YZn2Al3 (P6/mmm)

This crystal was modelled from YCu2Al3 (P6/mmm) by replacing Cu by Zn.

r2SCAN: meta-GGA DFT (our DFT code), gave the structure
PBEsol: plane-wave DFT (our DFT code), relaxed for itself

Computing times, on virtual CPUs of a shared Intel Xeon server
Method | k-points | One run
r2SCAN (our DFT code) | 9×9×10 | 46 s on 1 CPU
PBEsol (our DFT code) | 9×9×10 | 43 s on 1 CPU
MGGAC (VASP) | 9×9×10 | not given
r2SCAN+SOC (our DFT code) | 9×9×10 | 98 s on 1 CPU
HSE06 (our DFT code) | 7×7×8 | 53 s on 4 CPUs
HSEsol (our DFT code) | 7×7×8 | 52 s on 4 CPUs
One run is the wall time to compute the 6-atom cell from scratch, at fixed geometry with those k-points, plus any analysis of its bands, orbitals and charges, which differs between methods.

The plasma energy is the unscreened one, from the bands' slopes on the Fermi surface, which was sampled on a fine grid of its own, and not on the k-mesh. It is not the plasmon's energy, which is shifted by transitions between bands. Among metals that have been measured, Drude fits to optical data mostly come within 10% of such values for simple and noble metals. They are up to about 40% lower for transition metals and their compounds, and lower still for strongly correlated ones. The mean over directions is a root mean square. The product ρλ of resistivity and mean free path follows from the Fermi surface alone, which was sampled on a fine grid of its own, and not on the k-mesh. It assumes one mean free path λ for all electrons, and gives neither ρ nor λ by itself. The smaller it is, the less resistivity a thin film's or wire's surfaces add. As a guide to real films it is rough: among metals that have been measured, fits to resistivity against thickness match it for some, and are larger for most, at times tenfold. The mean over directions is a harmonic one.

Hexagonal, P6/mmm (No. 191), with a = 5.478 Å, c = 4.131 Å
Al 3g (0, 1/2, 1/2)
Zn 2c (1/3, 2/3, 0)
Y 1a (0, 0, 0)

At 0 K, PBEsol finds an imaginary vibration in a supercell of 324 atoms, which may only come from too few k-points, though PBEsol in the program VASP finds no imaginary vibration at the zone centre.

Method | Formation energy (eV/atom) | Volume per atom (Å³) | Drude plasma energy (mean over directions), in eV | Resistivity times mean free path, ρλ (mean over directions), in 10⁻¹⁶ Ω m²
r2SCAN | −0.287 | 17.90 | 5.82 | 11.3
PBEsol | −0.256 | 17.69 | 5.58 | 11.7

It has no band gap in r2SCAN. It has none in HSE06 or HSEsol either.